Computed properties of Cd2AsP3 (C2)

Cd2AsP3 was derived from CdAs2 (I4122) by replacing 75% of the As by P in an ordered pattern.

How was it computed?
Structure relaxed by PBEsol in our DFT code. Also run on that structure: the hybrid HSE06@PBE (GPAW). Relaxed separately: the machine-learned potential PET-OMat-S+D3(BJ).

Computing times, on virtual CPUs of a shared Intel Xeon (Granite Rapids) server
Method | k-points | One run
PBEsol (our DFT code) | 7×7×7 | 2.9 min on 1 CPU
HSE06@PBE (GPAW) | 4×4×4 | not given
PET-OMat-S+D3(BJ) | n/a | under 1 s on 1 CPU
One run is the wall time to compute the 6-atom cell from scratch, at fixed geometry with those k-points, plus any analysis of its bands, orbitals and charges, which differs between methods.

The HSE06@PBE k-mesh misses a band edge, which was reached by a step of 0.17 eV along the PBEsol bands. The formation energy's elemental references include orthorhombic P.

Where are the atoms?
The crystal is monoclinic (C2). Its primitive cell in POSCAR format:
Cd2AsP3
1.0
-3.9416 3.7954 2.2592
3.9224 -3.7954 2.2269
3.9416 3.7954 -2.2592
P As Cd
3 1 2
Direct
0.3781 0.556 0.6724
0.8664 0.694 0.3222
0.4485 0.625 0.3235
0.3205 0.125 0.6955
0.7476 0.2419 0.4807
0.9889 0.0081 0.0057

What does the calculation predict?
Property | PBEsol | HSE06@PBE | PET-OMat-S+D3(BJ)
Band gap (eV) | 0.62 | 1.34 | n/a
Formation energy (eV/atom) | −0.087 | n/a | −0.041
Volume per atom (Å³) | 22.32 | n/a | 22.60
Bulk modulus (GPa) | 51 | n/a | 45
Harmonic-mean electron mass (m_e) | 0.280 | n/a | n/a

In PBEsol the gap is indirect; the valence edge is mainly P p and As p; the conduction edge is mainly Cd s and P s.

What is known of its stability?
At 0 K, PBEsol finds no imaginary vibration at the zone centre. Its PBEsol energy of mixing from CdAs2 and CdP2 in the I4122 structure is +10 meV/atom.